Relaxed structures: BiSbTe2

Biaxial strain was applied to BiSbTe2 in the (0001) plane. Positive strain is tensile. The atoms and the rest of the lattice relaxed, so that the only stress is the imposed one.

BiSbTe2 (P3m1), -1.2% biaxial strain in the (0001) plane, relaxed in PBE+D3(BJ):
{"group": "P3m1", "cell": {"a": 4.311, "c": 23.907}, "sites": [["Bi", "1a", 0, 0, 0.7107], ["Bi", "1c", "2/3", "1/3", 0.291], ["Bi", "1c", "2/3", "1/3", 0.5318], ["Sb", "1a", 0, 0, 0.4631], ["Sb", "1b", "1/3", "2/3", 0.1239], ["Sb", "1b", "1/3", "2/3", 0.8774], ["Te", "1a", 0, 0, 0.2047], ["Te", "1a", 0, 0, 0.9477], ["Te", "1b", "1/3", "2/3", 0.3655], ["Te", "1b", "1/3", "2/3", 0.6355], ["Te", "1c", "2/3", "1/3", 0.0533], ["Te", "1c", "2/3", "1/3", 0.7955]]}

BiSbTe2 (P3m1), -2.4% biaxial strain in the (0001) plane, relaxed in PBE+D3(BJ):
{"group": "P3m1", "cell": {"a": 4.258, "c": 24.239}, "sites": [["Bi", "1a", 0, 0, 0.7108], ["Bi", "1c", "2/3", "1/3", 0.2909], ["Bi", "1c", "2/3", "1/3", 0.5316], ["Sb", "1a", 0, 0, 0.4629], ["Sb", "1b", "1/3", "2/3", 0.1242], ["Sb", "1b", "1/3", "2/3", 0.8771], ["Te", "1a", 0, 0, 0.2049], ["Te", "1a", 0, 0, 0.9474], ["Te", "1b", "1/3", "2/3", 0.3655], ["Te", "1b", "1/3", "2/3", 0.6357], ["Te", "1c", "2/3", "1/3", 0.0536], ["Te", "1c", "2/3", "1/3", 0.7955]]}

BiSbTe2 (P3m1), -3.6% biaxial strain in the (0001) plane, relaxed in PBE+D3(BJ):
{"group": "P3m1", "cell": {"a": 4.206, "c": 24.581}, "sites": [["Bi", "1a", 0, 0, 0.711], ["Bi", "1c", "2/3", "1/3", 0.2908], ["Bi", "1c", "2/3", "1/3", 0.5314], ["Sb", "1a", 0, 0, 0.4628], ["Sb", "1b", "1/3", "2/3", 0.1245], ["Sb", "1b", "1/3", "2/3", 0.8769], ["Te", "1a", 0, 0, 0.2048], ["Te", "1a", 0, 0, 0.9471], ["Te", "1b", "1/3", "2/3", 0.3653], ["Te", "1b", "1/3", "2/3", 0.636], ["Te", "1c", "2/3", "1/3", 0.0539], ["Te", "1c", "2/3", "1/3", 0.7956]]}

BiSbTe2 (P3m1), -3.6% biaxial strain in the (0001) plane, other dimensions held, relaxed in PBE+D3(BJ):
{"group": "P3m1", "cell": {"a": 4.206, "c": 23.585}, "sites": [["Bi", "1a", 0, 0, 0.71], ["Bi", "1c", "2/3", "1/3", 0.2917], ["Bi", "1c", "2/3", "1/3", 0.5328], ["Sb", "1a", 0, 0, 0.4619], ["Sb", "1b", "1/3", "2/3", 0.1232], ["Sb", "1b", "1/3", "2/3", 0.8781], ["Te", "1a", 0, 0, 0.2046], ["Te", "1a", 0, 0, 0.9502], ["Te", "1b", "1/3", "2/3", 0.3683], ["Te", "1b", "1/3", "2/3", 0.6328], ["Te", "1c", "2/3", "1/3", 0.0508], ["Te", "1c", "2/3", "1/3", 0.7957]]}
